Relaxed structures: Fe2Co4InSi

Biaxial strain was applied to Fe2Co4InSi in the (0001) plane. Positive strain is tensile. Indices refer to the conventional cell of the ordered crystal (R-3m). The atoms and the rest of the lattice relaxed, so that the only stress is the imposed one.

Fe2Co4InSi (R-3m), spin-polarized, relaxed in PBE (VASP):
{"group": "R-3m", "cell": {"a": 4.082, "c": 20.374}, "sites": [["Co", "6c", 0, 0, 0.131], ["Co", "6c", 0, 0, 0.3857], ["Fe", "6c", 0, 0, 0.2484], ["In", "3a", 0, 0, 0], ["Si", "3b", 0, 0, 0.5]]}

Fe2Co4InSi (R-3m), +1% biaxial strain in the (0001) plane, spin-polarized, relaxed in PBE (VASP):
{"group": "R-3m", "cell": {"a": 4.123, "c": 20.213}, "sites": [["Co", "6c", 0, 0, 0.1311], ["Co", "6c", 0, 0, 0.3848], ["Fe", "6c", 0, 0, 0.2487], ["In", "3a", 0, 0, 0], ["Si", "3b", 0, 0, 0.5]]}

Fe2Co4InSi (R-3m), +2% biaxial strain in the (0001) plane, spin-polarized, relaxed in PBE (VASP):
{"group": "R-3m", "cell": {"a": 4.164, "c": 20.074}, "sites": [["Co", "6c", 0, 0, 0.1312], ["Co", "6c", 0, 0, 0.3841], ["Fe", "6c", 0, 0, 0.2491], ["In", "3a", 0, 0, 0], ["Si", "3b", 0, 0, 0.5]]}

Fe2Co4InSi (R-3m), +3% biaxial strain in the (0001) plane, spin-polarized, relaxed in PBE (VASP):
{"group": "R-3m", "cell": {"a": 4.205, "c": 19.957}, "sites": [["Co", "6c", 0, 0, 0.1313], ["Co", "6c", 0, 0, 0.3837], ["Fe", "6c", 0, 0, 0.2494], ["In", "3a", 0, 0, 0], ["Si", "3b", 0, 0, 0.5]]}

Fe2Co4InSi (R-3m), +3% biaxial strain in the (0001) plane, other dimensions held, spin-polarized, relaxed in PBE (VASP):
{"group": "R-3m", "cell": {"a": 4.205, "c": 20.374}, "sites": [["Co", "6c", 0, 0, 0.1313], ["Co", "6c", 0, 0, 0.3849], ["Fe", "6c", 0, 0, 0.2486], ["In", "3a", 0, 0, 0], ["Si", "3b", 0, 0, 0.5]]}
